Computed properties of BaLaAu2Sn2 (P-3m1)

The starting structure is a calculated one from the Alexandria database (agm004753051).

We optimised the atoms and lattice with plane-wave r2SCAN in our DFT code, keeping the symmetry. We then ran the hybrid HSE06 (our DFT code) on the result. For comparison we relaxed it with PBEsol (our DFT code) and the machine-learned potential PET-OMat-S.

Computing times, on virtual CPUs of a shared AMD EPYC server
Method | k-points | One run
r2SCAN (our DFT code) | 9×9×5 | 44 s on 1 CPU
r2SCAN (VASP) | 9×9×5 | not given
PBEsol (our DFT code) | 9×9×5 | 28 s on 1 CPU
r2SCAN+SOC (our DFT code) | 9×9×5 | 64 s on 2 CPUs
HSE06 (our DFT code) | 9×9×5 | 66 s on 8 CPUs
PET-OMat-S | n/a | under 1 s on 1 CPU
One run is the wall time to compute the 6-atom cell from scratch, at fixed geometry with those k-points, plus any analysis of its bands, orbitals and charges, which differs between methods.

HSE06 tends to make a metal's bands too wide and its moments too large, so a GGA is often nearer to measurement. The density of states is a broadened average over interpolated bands, and can be 20% or more from the value at the Fermi level itself.

The crystal is trigonal (P-3m1). Its primitive cell in JSON:
{"lattice_angstrom": [[4.8284, 0.0, 0.0], [-2.4142, 4.1815, 0.0], [0.0, 0.0, 8.5873]], "species": ["Sn", "Sn", "Ba", "La", "Au", "Au"], "fractional": [[0.3333, 0.6667, 0.7197], [0.6667, 0.3333, 0.2803], [0.0, 0.0, 0.0], [0.0, 0.0, 0.5], [0.3333, 0.6667, 0.2918], [0.6667, 0.3333, 0.7082]]}

Property | r2SCAN | HSE06 | PBEsol | PET-OMat-S
Formation energy (eV/atom) | −0.869 | n/a | −0.812 | −0.793
Volume per atom (Å³) | 28.90 | n/a | 27.64 | 29.13
Bulk modulus (GPa) | n/a | n/a | 56 | 50
Density of states at E_F (states/eV per atom) | 0.57 | 0.47 | 0.44 | n/a
Shear modulus (GPa) | n/a | n/a | 29 | 23
Debye temperature from elasticity (K) | n/a | n/a | 196 | 178
Highest phonon at Γ (cm⁻¹) | n/a | n/a | 156 | 146

It has no band gap in r2SCAN. It has none in HSE06 either.

At 0 K, PBEsol finds it unstable, with imaginary vibration at the zone centre (down to 25i cm⁻¹).